Relaxed structures: NaBiSeTe

In NaBiSeTe, every Bi atom was replaced by Sc or Y. Each began in the structure of NaBiSeTe, and the atoms and the lattice relaxed within its symmetry.

NaBiSeTe (R3m), relaxed in WC (GPAW):
{"group": "R3m", "cell": {"a": 4.299, "c": 21.891}, "sites": [["Bi", "3a", 0, 0, 0.5147], ["Na", "3a", 0, 0, 0], ["Se", "3a", 0, 0, 0.2561], ["Te", "3a", 0, 0, 0.7638]]}

NaBiSeTe (R3m), relaxed in mBEEF (VASP):
{"group": "R3m", "cell": {"a": 4.323, "c": 21.884}, "sites": [["Bi", "3a", 0, 0, 0.514], ["Na", "3a", 0, 0, 0.0009], ["Se", "3a", 0, 0, 0.256], ["Te", "3a", 0, 0, 0.7637]]}

NaBiSeTe (R3m), relaxed in revPBE0 (VASP):
{"group": "R3m", "cell": {"a": 4.34, "c": 22.399}, "sites": [["Bi", "3a", 0, 0, 0.5146], ["Na", "3a", 0, 0, 0.9993], ["Se", "3a", 0, 0, 0.2546], ["Te", "3a", 0, 0, 0.766]]}

NaBiSeTe (R3m), relaxed in vdW-DF-C09 (SIESTA):
{"group": "R3m", "cell": {"a": 4.326, "c": 21.791}, "sites": [["Bi", "3a", 0, 0, 0.4854], ["Na", "3a", 0, 0, 0], ["Se", "3a", 0, 0, 0.7419], ["Te", "3a", 0, 0, 0.2381]]}

NaScSeTe (R3m), relaxed in PBEsol (Quantum ESPRESSO):
{"group": "R3m", "cell": {"a": 4.016, "c": 21.536}, "sites": [["Na", "3a", 0, 0, 0.998], ["Sc", "3a", 0, 0, 0.4844], ["Se", "3a", 0, 0, 0.7517], ["Te", "3a", 0, 0, 0.2313]]}

NaScSeTe (R3m), relaxed in WC (GPAW):
{"group": "R3m", "cell": {"a": 4.02, "c": 21.603}, "sites": [["Na", "3a", 0, 0, 0.998], ["Sc", "3a", 0, 0, 0.4844], ["Se", "3a", 0, 0, 0.7519], ["Te", "3a", 0, 0, 0.2311]]}

NaScSeTe (R3m), relaxed in mBEEF (VASP):
{"group": "R3m", "cell": {"a": 4.079, "c": 21.557}, "sites": [["Na", "3a", 0, 0, 0.9995], ["Sc", "3a", 0, 0, 0.4842], ["Se", "3a", 0, 0, 0.7503], ["Te", "3a", 0, 0, 0.2313]]}

NaScSeTe (R3m), relaxed in HSE06 (VASP):
{"group": "R3m", "cell": {"a": 4.064, "c": 21.695}, "sites": [["Na", "3a", 0, 0, 0.9977], ["Sc", "3a", 0, 0, 0.4848], ["Se", "3a", 0, 0, 0.7519], ["Te", "3a", 0, 0, 0.231]]}

NaScSeTe (R3m), relaxed in revPBE0 (VASP):
{"group": "R3m", "cell": {"a": 4.086, "c": 21.955}, "sites": [["Na", "3a", 0, 0, 0.0023], ["Sc", "3a", 0, 0, 0.5151], ["Se", "3a", 0, 0, 0.2475], ["Te", "3a", 0, 0, 0.7696]]}

NaScSeTe (R3m), relaxed in vdW-DF-C09 (SIESTA):
{"group": "R3m", "cell": {"a": 4.029, "c": 21.523}, "sites": [["Na", "3a", 0, 0, 0.0021], ["Sc", "3a", 0, 0, 0.5155], ["Se", "3a", 0, 0, 0.2491], ["Te", "3a", 0, 0, 0.768]]}

NaYSeTe (R3m), relaxed in WC (GPAW):
{"group": "R3m", "cell": {"a": 4.214, "c": 21.622}, "sites": [["Na", "3a", 0, 0, 0.9966], ["Se", "3a", 0, 0, 0.7483], ["Te", "3a", 0, 0, 0.2357], ["Y", "3a", 0, 0, 0.4848]]}

NaYSeTe (R3m), relaxed in mBEEF (VASP):
{"group": "R3m", "cell": {"a": 4.279, "c": 21.659}, "sites": [["Na", "3a", 0, 0, 0.0038], ["Se", "3a", 0, 0, 0.2521], ["Te", "3a", 0, 0, 0.7637], ["Y", "3a", 0, 0, 0.5149]]}

NaYSeTe (R3m), relaxed in HSE06 (VASP):
{"group": "R3m", "cell": {"a": 4.257, "c": 21.794}, "sites": [["Na", "3a", 0, 0, 0.9962], ["Se", "3a", 0, 0, 0.7487], ["Te", "3a", 0, 0, 0.2355], ["Y", "3a", 0, 0, 0.485]]}

NaYSeTe (R3m), relaxed in revPBE0 (VASP):
{"group": "R3m", "cell": {"a": 4.28, "c": 22.072}, "sites": [["Na", "3a", 0, 0, 0.0039], ["Se", "3a", 0, 0, 0.2506], ["Te", "3a", 0, 0, 0.7653], ["Y", "3a", 0, 0, 0.5148]]}

NaYSeTe (R3m), relaxed in vdW-DF-C09 (SIESTA):
{"group": "R3m", "cell": {"a": 4.218, "c": 21.539}, "sites": [["Na", "3a", 0, 0, 0.0033], ["Se", "3a", 0, 0, 0.2526], ["Te", "3a", 0, 0, 0.7636], ["Y", "3a", 0, 0, 0.5151]]}

NaYSeTe (R3m), held on the lattice of NaBiSeTe, relaxed in r2SCAN (VASP):
{"group": "R3m", "cell": {"a": 4.338, "c": 21.966}, "sites": [["Na", "3a", 0, 0, 0.0037], ["Se", "3a", 0, 0, 0.2505], ["Te", "3a", 0, 0, 0.7654], ["Y", "3a", 0, 0, 0.515]]}

NaYSeTe (R3m), held on the lattice of NaBiSeTe, relaxed in PBEsol (Quantum ESPRESSO):
{"group": "R3m", "cell": {"a": 4.297, "c": 21.827}, "sites": [["Na", "3a", 0, 0, 0.0039], ["Se", "3a", 0, 0, 0.2499], ["Te", "3a", 0, 0, 0.7657], ["Y", "3a", 0, 0, 0.5151]]}

NaYSeTe (R3m), held on the lattice of NaBiSeTe, relaxed in WC (GPAW):
{"group": "R3m", "cell": {"a": 4.299, "c": 21.892}, "sites": [["Na", "3a", 0, 0, 0.0039], ["Se", "3a", 0, 0, 0.2496], ["Te", "3a", 0, 0, 0.766], ["Y", "3a", 0, 0, 0.5151]]}

NaYSeTe (R3m), held on the lattice of NaBiSeTe, relaxed in mBEEF (VASP):
{"group": "R3m", "cell": {"a": 4.321, "c": 21.986}, "sites": [["Na", "3a", 0, 0, 0.997], ["Se", "3a", 0, 0, 0.7488], ["Te", "3a", 0, 0, 0.2347], ["Y", "3a", 0, 0, 0.4849]]}

NaYSeTe (R3m), held on the lattice of NaBiSeTe, relaxed in HSE06 (VASP):
{"group": "R3m", "cell": {"a": 4.323, "c": 22.092}, "sites": [["Na", "3a", 0, 0, 0.0043], ["Se", "3a", 0, 0, 0.2495], ["Te", "3a", 0, 0, 0.7659], ["Y", "3a", 0, 0, 0.5148]]}

NaYSeTe (R3m), held on the lattice of NaBiSeTe, relaxed in revPBE0 (VASP):
{"group": "R3m", "cell": {"a": 4.34, "c": 22.379}, "sites": [["Na", "3a", 0, 0, 0.0044], ["Se", "3a", 0, 0, 0.2489], ["Te", "3a", 0, 0, 0.7666], ["Y", "3a", 0, 0, 0.5147]]}

NaYSeTe (R3m), held on the lattice of NaBiSeTe, relaxed in vdW-DF-C09 (SIESTA):
{"group": "R3m", "cell": {"a": 4.326, "c": 21.796}, "sites": [["Na", "3a", 0, 0, 0.9962], ["Se", "3a", 0, 0, 0.7497], ["Te", "3a", 0, 0, 0.2345], ["Y", "3a", 0, 0, 0.485]]}
